Relaxed structures: SnGe

Films of SnGe with (11-20) faces were cut to different thicknesses. Hydrogen caps every broken bond. The in-plane lattice was held at the bulk's, and all atoms relaxed.

SnGe (P63mc), relaxed in PW91 (SIESTA):
{"group": "P6_3mc", "cell": {"a": 4.406, "c": 7.241}, "sites": [["Ge", "2b", "1/3", "2/3", 0.6246], ["Sn", "2b", "1/3", "2/3", 0.9994]]}

The (11-20) surface of SnGe (P63mc), 4.3 Å film, hydrogen-capped, relaxed in PBEsol (VASP):
16
Lattice="7.0834 0 0 0 7.4679 0 0 0 18.0084" pbc="T T F"
H 6.537 2.04 6.533
H 2.996 5.427 6.533
H 3.155 1.947 6.718
H 6.696 5.521 6.718
Sn 0.015 1.231 7.952
Ge 2.639 1.216 7.982
Sn 3.557 6.237 7.952
Ge 6.181 6.252 7.982
Ge 6.181 2.518 10.026
Ge 2.639 4.95 10.026
Sn 3.557 2.503 10.056
Sn 0.015 4.965 10.056
H 6.696 1.787 11.291
H 3.155 5.681 11.291
H 2.996 1.694 11.475
H 6.537 5.774 11.475

The (11-20) surface of SnGe (P63mc), 4.3 Å film, hydrogen-capped, relaxed in PW91 (SIESTA):
16
Lattice="7.2416 0 0 0 7.6312 0 0 0 18.0084" pbc="T T F"
H 6.708 2.063 6.498
H 3.087 5.568 6.498
H 3.203 1.972 6.682
H 6.823 5.659 6.682
Sn 0.021 1.249 7.944
Sn 3.641 6.382 7.944
Ge 2.691 1.236 7.973
Ge 6.312 6.395 7.973
Ge 6.312 2.579 10.036
Ge 2.691 5.052 10.036
Sn 3.641 2.566 10.064
Sn 0.021 5.065 10.064
H 6.823 1.843 11.326
H 3.203 5.788 11.326
H 3.087 1.752 11.511
H 6.708 5.879 11.511

The (11-20) surface of SnGe (P63mc), 6.5 Å film, hydrogen-capped, relaxed in PBEsol (VASP):
20
Lattice="7.0834 0 0 0 7.4679 0 0 0 20.1627" pbc="T T F"
H 6.533 2.05 6.546
H 2.991 5.417 6.546
H 3.154 1.943 6.709
H 6.696 5.525 6.709
Sn 0.014 1.236 7.964
Ge 2.643 1.22 7.982
Sn 3.556 6.232 7.964
Ge 6.185 6.248 7.982
Sn 3.552 2.498 10.081
Ge 6.197 2.493 10.081
Sn 0.01 4.969 10.081
Ge 2.655 4.975 10.081
Sn 0.014 1.236 12.198
Ge 2.643 1.22 12.18
Sn 3.556 6.232 12.198
Ge 6.185 6.248 12.18
H 3.154 1.943 13.453
H 6.696 5.525 13.453
H 6.533 2.05 13.617
H 2.991 5.417 13.617

The (11-20) surface of SnGe (P63mc), 6.5 Å film, hydrogen-capped, relaxed in PW91 (SIESTA):
20
Lattice="7.2416 0 0 0 7.6312 0 0 0 20.1627" pbc="T T F"
H 6.699 2.076 6.487
H 3.079 5.555 6.487
H 3.208 1.972 6.653
H 6.829 5.659 6.653
Ge 2.697 1.241 7.949
Sn 0.019 1.257 7.931
Sn 3.64 6.374 7.931
Ge 6.318 6.39 7.949
Ge 6.331 2.548 10.081
Sn 3.629 2.555 10.081
Sn 0.008 5.076 10.081
Ge 2.71 5.083 10.081
Ge 2.697 1.241 12.214
Sn 0.019 1.257 12.231
Sn 3.64 6.374 12.231
Ge 6.318 6.39 12.214
H 3.208 1.972 13.51
H 6.829 5.659 13.51
H 6.699 2.076 13.675
H 3.079 5.555 13.675

The (11-20) surface of SnGe (P63mc), 8.6 Å film, hydrogen-capped, relaxed in PBEsol (VASP):
24
Lattice="7.0834 0 0 0 7.4679 0 0 0 22.3169" pbc="T T F"
H 6.535 2.052 6.545
H 2.993 5.416 6.545
H 3.156 1.946 6.713
H 6.698 5.522 6.713
Sn 0.013 1.238 7.965
Ge 2.642 1.219 7.983
Sn 3.555 6.23 7.965
Ge 6.184 6.249 7.983
Sn 3.548 2.493 10.091
Ge 6.198 2.492 10.089
Sn 0.007 4.975 10.091
Ge 2.657 4.976 10.089
Sn 0.007 1.241 12.226
Ge 2.657 1.242 12.228
Sn 3.548 6.227 12.226
Ge 6.198 6.225 12.228
Ge 6.184 2.515 14.333
Ge 2.642 4.953 14.333
Sn 3.555 2.496 14.352
Sn 0.013 4.972 14.352
H 6.698 1.788 15.604
H 3.156 5.68 15.604
H 2.993 1.682 15.772
H 6.535 5.786 15.772

The (11-20) surface of SnGe (P63mc), 8.6 Å film, hydrogen-capped, relaxed in PW91 (SIESTA):
24
Lattice="7.2416 0 0 0 7.6312 0 0 0 22.3169" pbc="T T F"
H 6.7 2.079 6.463
H 3.08 5.552 6.463
H 3.211 1.976 6.633
H 6.832 5.655 6.633
Ge 2.697 1.24 7.926
Sn 0.02 1.259 7.907
Sn 3.64 6.372 7.907
Ge 6.317 6.391 7.926
Sn 3.625 2.547 10.069
Ge 6.334 2.546 10.065
Sn 0.004 5.084 10.069
Ge 2.713 5.085 10.065
Sn 0.004 1.268 12.248
Sn 3.625 6.363 12.248
Ge 2.713 1.269 12.252
Ge 6.334 6.362 12.252
Sn 3.64 2.557 14.409
Ge 6.317 2.576 14.391
Sn 0.02 5.074 14.409
Ge 2.697 5.055 14.391
H 6.832 1.84 15.684
H 3.211 5.791 15.684
H 3.08 1.736 15.854
H 6.7 5.895 15.854
